Relaxed structures: VSnPt2S8

In VSnPt2S8, every Sn atom was replaced by Ti, Zr or Hf. Each began in the structure of VSnPt2S8, and the atoms and the lattice relaxed within its symmetry.

VSnPt2S8 (P3m1), spin-polarized, unstable to distortion according to a learned potential, relaxed in rev-vdW-DF2 (VASP):
{"group": "P3m1", "cell": {"a": 3.55, "c": 21.206}, "sites": [["Pt", "1a", 0, 0, 0.2526], ["Pt", "1a", 0, 0, 0.4846], ["S", "1b", "1/3", "2/3", 0.0753], ["S", "1b", "1/3", "2/3", 0.3109], ["S", "1b", "1/3", "2/3", 0.5436], ["S", "1b", "1/3", "2/3", 0.8211], ["S", "1c", "2/3", "1/3", 0.1938], ["S", "1c", "2/3", "1/3", 0.4265], ["S", "1c", "2/3", "1/3", 0.6767], ["S", "1c", "2/3", "1/3", 0.9525], ["Sn", "1a", 0, 0, 0.7491], ["V", "1a", 0, 0, 0.0133]]}

VSnPt2S8 (P3m1), spin-polarized, unstable to distortion according to a learned potential, relaxed in optPBE-vdW (VASP):
{"group": "P3m1", "cell": {"a": 3.572, "c": 22.452}, "sites": [["Pt", "1a", 0, 0, 0.2505], ["Pt", "1a", 0, 0, 0.4887], ["S", "1b", "1/3", "2/3", 0.0697], ["S", "1b", "1/3", "2/3", 0.3064], ["S", "1b", "1/3", "2/3", 0.5448], ["S", "1b", "1/3", "2/3", 0.8181], ["S", "1c", "2/3", "1/3", 0.1945], ["S", "1c", "2/3", "1/3", 0.4329], ["S", "1c", "2/3", "1/3", 0.6812], ["S", "1c", "2/3", "1/3", 0.9525], ["Sn", "1a", 0, 0, 0.7497], ["V", "1a", 0, 0, 0.0109]]}

VZrPt2S8 (P3m1), spin-polarized, relaxed in rev-vdW-DF2 (VASP):
{"group": "P3m1", "cell": {"a": 3.537, "c": 21.157}, "sites": [["Pt", "1a", 0, 0, 0.2527], ["Pt", "1a", 0, 0, 0.4872], ["S", "1b", "1/3", "2/3", 0.0742], ["S", "1b", "1/3", "2/3", 0.3115], ["S", "1b", "1/3", "2/3", 0.5465], ["S", "1b", "1/3", "2/3", 0.8194], ["S", "1c", "2/3", "1/3", 0.1936], ["S", "1c", "2/3", "1/3", 0.4285], ["S", "1c", "2/3", "1/3", 0.676], ["S", "1c", "2/3", "1/3", 0.9505], ["V", "1a", 0, 0, 0.0119], ["Zr", "1a", 0, 0, 0.7479]]}

VZrPt2S8 (P3m1), spin-polarized, relaxed in optPBE-vdW (VASP):
{"group": "P3m1", "cell": {"a": 3.563, "c": 22.35}, "sites": [["Pt", "1a", 0, 0, 0.2507], ["Pt", "1a", 0, 0, 0.4912], ["S", "1b", "1/3", "2/3", 0.0682], ["S", "1b", "1/3", "2/3", 0.3071], ["S", "1b", "1/3", "2/3", 0.5478], ["S", "1b", "1/3", "2/3", 0.8167], ["S", "1c", "2/3", "1/3", 0.1943], ["S", "1c", "2/3", "1/3", 0.4349], ["S", "1c", "2/3", "1/3", 0.6809], ["S", "1c", "2/3", "1/3", 0.9502], ["V", "1a", 0, 0, 0.0091], ["Zr", "1a", 0, 0, 0.7489]]}
